Relaxed structures: LiFePO4

In LiFePO4, the spins of the Fe atoms were started parallel, alternating in sign from one plane of Fe to the next, or absent. The atoms, the lattice and the sizes of the moments relaxed in each state.

LiFePO4 (Fdd2), spins ferromagnetic, relaxed in PBE (Quantum ESPRESSO):
{"group": "Fdd2", "cell": {"a": 5.674, "b": 11.257, "c": 9.366}, "sites": [["Fe", "8a", 0, 0, 0.8059], ["Li", "8a", 0, 0, 0.4328], ["O", "16b", 0.0813, 0.1781, 0.4784], ["O", "16b", 0.1063, 0.3297, 0.2744], ["P", "8a", 0, 0, 0.13]]}

LiFePO4 (started in Fdd2), spins alternating (001) planes, relaxed in PBE (Quantum ESPRESSO):
{"group": "C2", "cell": {"a": 5.666, "b": 9.343, "c": 6.31, "beta": 116.67}, "sites": [["Fe", "2a", 0, 0.8077, 0], ["Fe", "2b", 0, 0.0578, 0.5], ["Li", "2a", 0, 0.4334, 0], ["Li", "2b", 0, 0.6835, 0.5], ["O", "4c", 0.0645, 0.0234, 0.841], ["O", "4c", 0.0969, 0.4782, 0.3563], ["O", "4c", 0.2236, 0.2734, 0.6589], ["O", "4c", 0.2406, 0.2282, 0.1435], ["P", "2a", 0, 0.1297, 0], ["P", "2b", 0, 0.3797, 0.5]]}

LiFePO4 (Fdd2), no spin, relaxed in PBE (Quantum ESPRESSO) (doubtful):
{"group": "Fdd2", "cell": {"a": 5.475, "b": 11.067, "c": 9.395}, "sites": [["Fe", "8a", 0, 0, 0.7916], ["Li", "8a", 0, 0, 0.4457], ["O", "16b", 0.0682, 0.1807, 0.4779], ["O", "16b", 0.1079, 0.3347, 0.2761], ["P", "8a", 0, 0, 0.1291]]}
